Relaxed structures: HoSe

A uniaxial stress strained HoSe along [100]. Positive strain is tensile. The atoms and the rest of the lattice relaxed, so that the only stress is the imposed one.

HoSe (I4/mmm), spin-polarized, relaxed in PBEsol (our DFT code) (doubtful):
{"group": "I4/mmm", "cell": {"a": 4.074, "c": 5.73}, "sites": [["Ho", "2a", 0, 0, 0], ["Se", "2b", 0, 0, 0.5]]}

HoSe (I4/mmm), spin-polarized, relaxed in GAM (VASP) (doubtful: the result may have an error that comes from the set-up or the analysis):
{"group": "I4/mmm", "cell": {"a": 4.315, "c": 6.119}, "sites": [["Ho", "2a", 0, 0, 0], ["Se", "2b", 0, 0, 0.5]]}

HoSe (I4/mmm), spin-polarized, relaxed in r2SCAN (VASP) (doubtful: the result may have an error that comes from the set-up or the analysis):
{"group": "I4/mmm", "cell": {"a": 4.085, "c": 5.798}, "sites": [["Ho", "2a", 0, 0, 0], ["Se", "2b", 0, 0, 0.5]]}

HoSe (I4/mmm), +2% uniaxial strain along [100], spin-polarized, relaxed in PBEsol (our DFT code) (doubtful):
{"group": "Immm", "cell": {"a": 4.019, "b": 4.155, "c": 5.746}, "sites": [["Ho", "2a", 0, 0, 0], ["Se", "2c", 0, 0, 0.5]]}

HoSe (I4/mmm), +2% uniaxial strain along [100], spin-polarized, relaxed in GAM (VASP) (doubtful: the result may have an error that comes from the set-up or the analysis):
{"group": "Immm", "cell": {"a": 4.292, "b": 4.414, "c": 6.106}, "sites": [["Ho", "2a", 0, 0, 0], ["Se", "2c", 0, 0, 0.5]]}

HoSe (I4/mmm), +3% uniaxial strain along [100], other dimensions held, spin-polarized, relaxed in PBEsol (our DFT code) (doubtful):
{"group": "Immm", "cell": {"a": 4.074, "b": 4.196, "c": 5.73}, "sites": [["Ho", "2a", 0, 0, 0], ["Se", "2c", 0, 0, 0.5]]}

HoSe (I4/mmm), +3% uniaxial strain along [100], other dimensions held, spin-polarized, relaxed in GAM (VASP) (doubtful: the result may have an error that comes from the set-up or the analysis):
{"group": "Immm", "cell": {"a": 4.327, "b": 4.457, "c": 6.103}, "sites": [["Ho", "2a", 0, 0, 0], ["Se", "2c", 0, 0, 0.5]]}

HoSe (I4/mmm), +3% uniaxial strain along [100], other dimensions held, spin-polarized, relaxed in r2SCAN (VASP) (doubtful: the result may have an error that comes from the set-up or the analysis):
{"group": "Immm", "cell": {"a": 4.085, "b": 4.207, "c": 5.797}, "sites": [["Ho", "2a", 0, 0, 0], ["Se", "2c", 0, 0, 0.5]]}
